Crystal record: Ag2PdSn (P3m1)

This crystal was derived from Ag2CuSn (P3m1; itself made from Ag3Sn by substitution) by replacing Cu by Pd.

Method
The geometry is from PBEsol (GPAW, 550 eV cutoff) under symmetry constraints. Values from the machine-learned potential PET-OMat-S follow a separate relaxation.

Computing times, on virtual CPUs of a shared server
Method | k-points | One run
PBEsol (GPAW) | 14×14×4 | 1.9 min on 2 CPUs
PET-OMat-S | n/a | under 1 s on 1 CPU
One run is the wall time to compute the 4-atom cell from scratch, at fixed geometry with those k-points, plus any analysis of its bands, orbitals and charges, which differs between methods.

The density of states is a broadened average over interpolated bands, and can be 20% or more from the value at the Fermi level itself. In a related crystal, the mean Fermi velocity still moved on a denser k-mesh. The Fermi velocity is from interpolated bands, which at times puts it 10 to 20% too low.

Structure
data_Ag2PdSn
_symmetry_space_group_name_H-M 'P3m1'
_symmetry_Int_Tables_number 156
_cell_length_a 3.07
_cell_length_b 3.07
_cell_length_c 8.788
_cell_angle_alpha 90
_cell_angle_beta 90
_cell_angle_gamma 120
loop_
_atom_site_label
_atom_site_fract_x
_atom_site_fract_y
_atom_site_fract_z
Pd1 0 0 0.246
Ag1 0.3333 0.6667 0.4936
Ag2 0 0 0.7454
Sn1 0.3333 0.6667 0.015

Stability
At 0 K, PET-OMat-S finds no imaginary vibration in a supercell of 64 atoms.

Properties
Property | PBEsol | PET-OMat-S
Formation energy (eV/atom) | −0.053 | −0.062
Volume per atom (Å³) | 17.93 | 19.21
Bulk modulus (GPa) | n/a | 77
Density of states at E_F (states/eV per atom) | 0.32 | n/a
Mean Fermi velocity (10⁵ m/s) | 7.9 | n/a

It has no band gap in PBEsol.